FePO4 (P21/c)

The starting structure is Materials Project mp-561445.

VASP relaxed the atoms and the lattice in PBE+U, with PBE PAW potentials (O, P, Fe_pv), a 520 eV cutoff, Gaussian smearing of 0.05 eV, U = 5.3 eV on Fe d and 5×3×3 k-points along the computed cell's own vectors. r2SCAN was run once at that geometry, with no U, from the same starting spins. The spins are collinear and spin–orbit coupling is left out, so no moment has an orbital part. An atom's moment is the part within a sphere round it, so the atoms' moments needn't add up to the cell's. In a test, such moments on V to Ni lay typically 0.2 to 0.4 μB from measured ordered moments. In a test, a search of spin orders like the one below ended with antiparallel spins for three in four known antiferromagnets, and with parallel ones for seven in eight ferromagnets.

Computing times, on virtual CPUs of a shared server
Method | k-points | Work | Runs | Total CPU time
PBE+U (VASP) | 5×3×3 | 1 cell of 24 atoms, relaxed | 6 | 2.7 h
r2SCAN (VASP) | 5×3×3 | 1 cell of 24 atoms, fixed geometry | 1 | 73 min
A total includes any relaxation, mostly from another method's geometry, and further runs for band edges, spin states, other properties or references, whose cells and meshes can differ.

The PBE+U formation energy is against the pure elements, each relaxed by the same method but with no U on Fe. It includes the fitted corrections of Wang et al. (2021) that the Materials Project uses: −0.687 eV for each O and −2.256 eV for each Fe. In a test on known compounds, such values lay typically 0.05 eV per atom from measured enthalpies, and over 0.18 in one case of ten. It doesn't show whether the crystal is stable against other compounds.

Net spin moment of the 24-atom cell: PBE+U gives 0.00 μB, r2SCAN gives 0.00 μB
Formation energy: PBE+U gives −2.340 eV/atom
Volume: PBE+U gives 14.41 Å³ per atom

In PBE+U the state given has antiparallel spins that cancel, and a gap at the computed k-points. Its spins started with sizes of 5 μB on Fe. The crystal was first relaxed from a start with parallel spins, and two other patterns of signs were then tried at that geometry. The lower lay 21 meV per atom of Fe below the first state, so it was relaxed in its turn and is the one given. The first had parallel spins, with a net moment of 20.00 μB for this cell. An order that wasn't tried may lie lower. The relaxation kept the symmetry of the atoms and their starting spins. Any distortions of under 0.02 Å were then averaged out.

The crystal is monoclinic (P21/c). Its 24-atom cell in JSON:
{"lattice_angstrom": [[5.6148, 0.0, 0.065], [0.0, 7.577, 0.0], [-4.661, 0.0, 8.0776]], "species": ["O", "O", "O", "O", "O", "O", "O", "O", "O", "O", "O", "O", "O", "O", "O", "O", "P", "P", "P", "P", "Fe", "Fe", "Fe", "Fe"], "fractional": [[0.5059, 0.855, 0.3857], [0.9575, 0.3528, 0.3693], [0.0425, 0.8528, 0.1307], [0.741, 0.6426, 0.2322], [0.5059, 0.645, 0.8857], [0.4469, 0.9723, 0.115], [0.4941, 0.355, 0.1143], [0.4469, 0.5277, 0.615], [0.259, 0.1426, 0.2678], [0.4941, 0.145, 0.6143], [0.9575, 0.1472, 0.8693], [0.0425, 0.6472, 0.6307], [0.5531, 0.4723, 0.385], [0.259, 0.3574, 0.7678], [0.741, 0.8574, 0.7322], [0.5531, 0.0277, 0.885], [0.6892, 0.4548, 0.2708], [0.3108, 0.5452, 0.7292], [0.6892, 0.0452, 0.7708], [0.3108, 0.9548, 0.2292], [0.3311, 0.3092, 0.441], [0.6689, 0.8092, 0.059], [0.6689, 0.6908, 0.559], [0.3311, 0.1908, 0.941]]}

Spin moments in μB, in the same order of atoms:
PBE+U: −0.10 0.10 0.10 0.10 0.10 0.04 −0.10 −0.04 0.10 0.10 −0.10 −0.10 0.04 −0.10 −0.10 −0.04 0.01 −0.01 −0.01 0.01 4.32 4.32 −4.32 −4.32
r2SCAN: −0.12 0.14 0.14 0.13 0.12 0.05 −0.12 −0.05 0.13 0.12 −0.14 −0.14 0.05 −0.13 −0.13 −0.05 0.01 −0.01 −0.01 0.01 4.15 4.15 −4.15 −4.15